Relaxed structures: Ca5Au2

A uniaxial stress strained Ca5Au2 along [010]. Positive strain is tensile. The atoms and the rest of the lattice relaxed, so that the only stress is the imposed one.

Ca5Au2 (C2/c), relaxed in r2SCAN (VASP):
{"group": "C2/c", "cell": {"a": 16.841, "b": 6.913, "c": 7.721, "beta": 97.66}, "sites": [["Au", "8f", 0.1109, 0.2082, 0.5816], ["Ca", "4e", 0, 0.0746, 0.25], ["Ca", "8f", 0.0912, 0.3945, 0.9208], ["Ca", "8f", 0.2177, 0.0799, 0.3163]]}

Ca5Au2 (C2/c), -1.2% uniaxial strain along [010], relaxed in r2SCAN (VASP):
{"group": "C2/c", "cell": {"a": 16.883, "b": 6.831, "c": 7.765, "beta": 97.66}, "sites": [["Au", "8f", 0.1109, 0.2064, 0.5817], ["Ca", "4e", 0, 0.077, 0.25], ["Ca", "8f", 0.0913, 0.3935, 0.9203], ["Ca", "8f", 0.2178, 0.0797, 0.3175]]}

Ca5Au2 (C2/c), -1.2% uniaxial strain along [010], relaxed in PBEsol (GPAW):
{"group": "C2/c", "cell": {"a": 16.588, "b": 6.704, "c": 7.754, "beta": 97.75}, "sites": [["Au", "8f", 0.1102, 0.2056, 0.5812], ["Ca", "4e", 0, 0.0815, 0.25], ["Ca", "8f", 0.0907, 0.3886, 0.9212], ["Ca", "8f", 0.2187, 0.0808, 0.3176]]}

Ca5Au2 (C2/c), -2.4% uniaxial strain along [010], relaxed in r2SCAN (VASP):
{"group": "C2/c", "cell": {"a": 16.922, "b": 6.748, "c": 7.81, "beta": 97.67}, "sites": [["Au", "8f", 0.1108, 0.2045, 0.5818], ["Ca", "4e", 0, 0.0794, 0.25], ["Ca", "8f", 0.0915, 0.3922, 0.92], ["Ca", "8f", 0.218, 0.0795, 0.3187]]}

Ca5Au2 (C2/c), -2.4% uniaxial strain along [010], relaxed in PBEsol (GPAW):
{"group": "C2/c", "cell": {"a": 16.61, "b": 6.622, "c": 7.806, "beta": 97.76}, "sites": [["Au", "8f", 0.1101, 0.2036, 0.5813], ["Ca", "4e", 0, 0.0847, 0.25], ["Ca", "8f", 0.0908, 0.3867, 0.921], ["Ca", "8f", 0.2188, 0.0808, 0.319]]}

Ca5Au2 (C2/c), -3.6% uniaxial strain along [010], relaxed in r2SCAN (VASP):
{"group": "C2/c", "cell": {"a": 16.968, "b": 6.665, "c": 7.854, "beta": 97.67}, "sites": [["Au", "8f", 0.1108, 0.2023, 0.5819], ["Ca", "4e", 0, 0.082, 0.25], ["Ca", "8f", 0.0917, 0.3906, 0.9199], ["Ca", "8f", 0.2181, 0.0796, 0.3199]]}

Ca5Au2 (C2/c), -3.6% uniaxial strain along [010], relaxed in PBEsol (GPAW):
{"group": "C2/c", "cell": {"a": 16.632, "b": 6.541, "c": 7.859, "beta": 97.77}, "sites": [["Au", "8f", 0.1099, 0.2013, 0.5813], ["Ca", "4e", 0, 0.088, 0.25], ["Ca", "8f", 0.091, 0.3846, 0.9209], ["Ca", "8f", 0.219, 0.0811, 0.3203]]}

Ca5Au2 (C2/c), -3.6% uniaxial strain along [010], other dimensions held, relaxed in r2SCAN (VASP):
{"group": "C2/c", "cell": {"a": 16.84, "b": 6.665, "c": 7.721, "beta": 97.66}, "sites": [["Au", "8f", 0.1107, 0.2034, 0.5809], ["Ca", "4e", 0, 0.0815, 0.25], ["Ca", "8f", 0.0915, 0.3892, 0.9218], ["Ca", "8f", 0.2186, 0.0796, 0.3179]]}

Ca5Au2 (C2/c), -3.6% uniaxial strain along [010], other dimensions held, relaxed in PBEsol (GPAW):
{"group": "C2/c", "cell": {"a": 16.566, "b": 6.541, "c": 7.702, "beta": 97.75}, "sites": [["Au", "8f", 0.1101, 0.2022, 0.5804], ["Ca", "4e", 0, 0.0865, 0.25], ["Ca", "8f", 0.091, 0.3842, 0.9227], ["Ca", "8f", 0.2194, 0.0812, 0.3178]]}
